Relaxed structures: InGaAlAs3

Films of InGaAlAs3 with (10-10) faces were cut to different thicknesses. Each has the bulk's composition, and bare surfaces. Indices refer to the conventional cell of the ordered crystal (P63mc). The in-plane lattice was held at the bulk's, and all atoms relaxed.

The (10-10) surface of InGaAlAs3 (P63mc), 3.5 Å film, relaxed in r2SCAN:
12
Lattice="4.0999 0 0 0 20.32 0 0 0 14.1812" pbc="T T F"
As 2.05 4.515 5.965
As 2.05 11.036 6.304
As 2.05 17.86 6.345
In 0 3.25 6.863
Al 0 9.94 6.976
Ga 2.05 6.638 7.082
Ga 0 16.798 7.1
Al 2.05 20.1 7.205
In 2.05 13.41 7.318
As 0 7.7 7.836
As 0 0.876 7.878
As 0 14.675 8.216

The (10-10) surface of InGaAlAs3 (P63mc), 3.5 Å film, relaxed in PBEsol:
12
Lattice="4.0923 0 0 0 20.2631 0 0 0 14.1812" pbc="T T F"
As 2.046 4.497 5.924
As 2.046 11.02 6.254
As 2.046 17.806 6.328
In 0 3.235 6.847
Al 0 9.915 6.962
Ga 2.046 6.616 7.066
Ga 0 16.748 7.115
Al 2.046 20.046 7.219
In 2.046 13.367 7.334
As 0 0.888 7.928
As 0 7.675 7.853
As 0 14.628 8.257

The (10-10) surface of InGaAlAs3 (P63mc), 7.1 Å film, relaxed in r2SCAN:
24
Lattice="4.0999 0 0 0 20.32 0 0 0 17.7249" pbc="T T F"
As 2.05 4.354 6.114
As 2.05 10.739 6.306
As 2.05 17.809 6.288
In 2.05 13.202 6.945
Ga 2.05 6.511 7.082
Al 2.05 20.023 7.135
Ga 0 17.156 7.521
In 0 3.616 7.564
Al 0 10.202 7.588
As 0 14.626 7.592
As 0 0.882 7.74
As 0 7.676 7.765
As 0 11.042 9.985
As 0 17.836 9.96
Al 0 0.042 10.137
As 0 4.466 10.133
Ga 0 6.996 10.204
In 0 13.776 10.161
Al 2.05 9.863 10.59
Ga 2.05 16.671 10.643
In 2.05 3.042 10.78
As 2.05 0.579 11.419
As 2.05 7.649 11.437
As 2.05 14.514 11.611

The (10-10) surface of InGaAlAs3 (P63mc), 7.1 Å film, relaxed in PBEsol:
24
Lattice="4.0923 0 0 0 20.2631 0 0 0 17.7249" pbc="T T F"
As 2.046 4.327 6.113
As 2.046 10.694 6.301
As 2.046 17.742 6.282
In 2.046 13.145 6.987
Ga 2.046 6.481 7.102
Al 2.046 19.946 7.181
Ga 0 17.123 7.539
In 0 3.628 7.585
Al 0 10.196 7.612
As 0 14.592 7.587
As 0 0.901 7.731
As 0 7.666 7.763
As 0 11.032 9.994
As 0 17.798 9.961
Al 0 0.065 10.113
As 0 4.46 10.138
In 0 13.76 10.14
Ga 0 6.991 10.186
Al 2.046 9.814 10.544
Ga 2.046 16.613 10.623
In 2.046 3.013 10.738
As 2.046 0.563 11.424
As 2.046 7.61 11.443
As 2.046 14.459 11.612

The (10-10) surface of InGaAlAs3 (P63mc), 10.6 Å film, relaxed in r2SCAN:
36
Lattice="4.0999 0 0 0 20.32 0 0 0 21.2686" pbc="T T F"
As 2.05 4.341 6.024
As 2.05 10.69 6.338
As 2.05 17.762 6.358
In 2.05 13.165 6.896
Ga 2.05 6.465 7.057
Al 2.05 19.982 7.155
In 0 3.587 7.472
As 0 14.604 7.527
Al 0 10.162 7.627
Ga 0 17.141 7.614
As 0 0.869 7.744
As 0 7.64 7.758
As 0 4.398 9.996
As 0 10.93 10.002
In 0 13.593 10.006
As 0 17.839 10.012
Al 0 0.014 10.111
Ga 0 6.853 10.136
Ga 2.05 17.013 11.132
Al 2.05 10.174 11.158
As 2.05 0.77 11.266
In 2.05 3.433 11.263
As 2.05 7.679 11.256
As 2.05 14.558 11.272
As 2.05 11.029 13.524
As 2.05 17.8 13.51
Al 2.05 0.002 13.642
As 2.05 4.444 13.741
Ga 2.05 6.981 13.654
In 2.05 13.747 13.797
Al 0 9.822 14.114
Ga 0 16.625 14.212
In 0 3.005 14.372
As 0 0.53 14.931
As 0 7.602 14.91
As 0 14.501 15.244

The (10-10) surface of InGaAlAs3 (P63mc), 10.6 Å film, relaxed in PBEsol:
36
Lattice="4.0923 0 0 0 20.2631 0 0 0 21.2686" pbc="T T F"
As 2.046 4.312 6.024
As 2.046 10.649 6.324
As 2.046 17.693 6.357
In 2.046 13.11 6.94
Ga 2.046 6.431 7.081
Al 2.046 19.904 7.207
In 0 3.59 7.488
As 0 14.567 7.532
Al 0 10.146 7.633
Ga 0 17.102 7.632
As 0 0.882 7.751
As 0 7.623 7.762
As 0 4.389 10.001
As 0 10.907 10.001
In 0 13.56 10
As 0 17.796 10.016
Al 0 0.027 10.106
Ga 0 6.843 10.133
Ga 2.046 16.975 11.135
Al 2.046 10.159 11.162
As 2.046 0.776 11.268
In 2.046 3.429 11.268
As 2.046 7.664 11.253
As 2.046 14.521 11.268
As 2.046 11.014 13.518
As 2.046 17.755 13.506
Al 2.046 0.015 13.635
Ga 2.046 6.97 13.637
As 2.046 4.435 13.737
In 2.046 13.721 13.781
Al 0 9.772 14.061
Ga 0 16.563 14.188
In 0 2.978 14.329
As 0 0.517 14.945
As 0 7.562 14.912
As 0 14.443 15.244
